Magnetic moments of Ca2CoGaO5 (Ima2)

The starting structure is that of Ca2NiAlO5 (Ima2), with Ni replaced by Co, and Al replaced by Ga.

VASP relaxed the atoms and the lattice in PBE+U, with PBE PAW potentials (O, Ca_pv, Co, Ga_d), a 520 eV cutoff, Gaussian smearing of 0.05 eV, U = 3.32 eV on Co d and 4×4×4 k-points along the computed cell's own vectors. r2SCAN was run once at that geometry, with no U, from the same starting spins. The spins are collinear and spin–orbit coupling is left out, so no moment has an orbital part. An atom's moment is the part within a sphere round it, so the atoms' moments needn't add up to the cell's. In a test, such moments on V to Ni lay typically 0.2 to 0.4 μB from measured ordered moments. In a test, a search of spin orders like the one below ended with antiparallel spins for three in four known antiferromagnets, and with parallel ones for seven in eight ferromagnets.

Computing times, on virtual CPUs of a shared Intel Xeon server
Method | k-points | Work | Runs | Total CPU time
PBE+U (VASP) | 4×4×4 | 1 cell of 18 atoms, relaxed | 15 | 7.2 h
r2SCAN (VASP) | 4×4×4 | 1 cell of 18 atoms, fixed geometry | 1 | 65 min
A total includes any relaxation, mostly from another method's geometry, and further runs for band edges, spin states, other properties or references, whose cells and meshes can differ.

The PBE+U formation energy is against the pure elements, each relaxed by the same method but with no U on Co. It includes the fitted corrections of Wang et al. (2021) that the Materials Project uses: −0.687 eV for each O and −1.638 eV for each Co. In a test on known compounds, such values lay typically 0.05 eV per atom from measured enthalpies, and over 0.18 in one case of ten. It doesn't show whether the crystal is stable against other compounds.

The crystal is orthorhombic (Ima2). Its 18-atom cell in extended XYZ format, in Å:
18
Lattice="0 0 5.3206 0 5.6595 0 -7.4177 2.8297 2.6603" pbc="T T T"
O -3.709 4.977 2.117
O -3.709 3.512 4.778
O -2.113 2.414 2.447
O -5.305 6.075 5.108
O -2.113 6.075 5.108
O -5.305 2.414 2.447
O -7.212 4.215 3.992
O -0.206 4.274 1.332
O -0.206 4.215 3.992
O -7.212 4.274 6.652
Ca -1.597 2.654 5.358
Ca -5.82 2.654 5.358
Ca -5.82 5.835 2.697
Ca -1.597 5.835 2.697
Co 0 2.83 2.611
Co 0 0 5.271
Ga -3.709 5.263 5.535
Ga -3.709 3.227 2.875

Spin moments in μB, in the same order of atoms:
PBE+U: 0.00 0.00 0.06 0.06 −0.06 −0.06 0.02 0.02 −0.02 −0.02 0.00 0.00 0.00 0.00 2.94 −2.94 0.00 0.00
r2SCAN: 0.00 0.00 0.06 0.06 −0.06 −0.06 0.03 0.03 −0.04 −0.04 0.00 0.00 0.00 0.00 2.88 −2.88 0.00 0.00

Property | Method and value
Net spin moment of the 18-atom cell | PBE+U gives 0.00 μB, r2SCAN gives 0.01 μB
Formation energy | PBE+U gives −2.509 eV/atom
Volume | PBE+U gives 12.41 Å³ per atom

In PBE+U the state given has antiparallel spins that cancel, and a gap at the computed k-points. Its spins started with sizes of 4 μB on Co. The crystal was first relaxed from a start with parallel spins, and one other pattern of signs was then tried at that geometry. That lay 165 meV per atom of Co below the first state, so it was relaxed in its turn and is the one given. The first had parallel spins, with a net moment of 6.86 μB for this cell. An order that wasn't tried may lie lower. The same was done from low starting moments on Co, which ended 9 meV per atom higher, with up to 2.1 μB on Co. The relaxation kept the symmetry of the atoms and their starting spins. Any distortions of under 0.02 Å were then averaged out.